Relaxed structures: WS3

The crystal structure of WS3 at 3 GPa was changed from P4/nmm to Pm-3m or P4/ncc. The composition was held, and the atoms and the lattice relaxed at 3 GPa within each structure's symmetry.

WS3 (P4/nmm), at 3 GPa, relaxed in rev-vdW-DF2 (VASP):
{"group": "P4/nmm", "origin": 2, "cell": {"a": 6.275, "c": 5.324}, "sites": [["S", "2c", 0.25, 0.25, 0.5097], ["S", "4d", 0, 0, 0], ["W", "2c", 0.25, 0.25, 0.1111]]}

WS3 (Pm-3m), at 3 GPa, relaxed in rev-vdW-DF2 (VASP):
{"group": "Pm-3m", "cell": {"a": 4.623}, "sites": [["S", "3d", 0, 0, 0.5], ["W", "1a", 0, 0, 0]]}

WS3 (I4/mcm), at 3 GPa, relaxed in rev-vdW-DF2 (VASP):
{"group": "I4/mcm", "cell": {"a": 5.995, "c": 9.236}, "sites": [["S", "4a", 0, 0, 0.25], ["S", "8h", 0.1298, 0.3702, 0], ["W", "4c", 0, 0, 0]]}
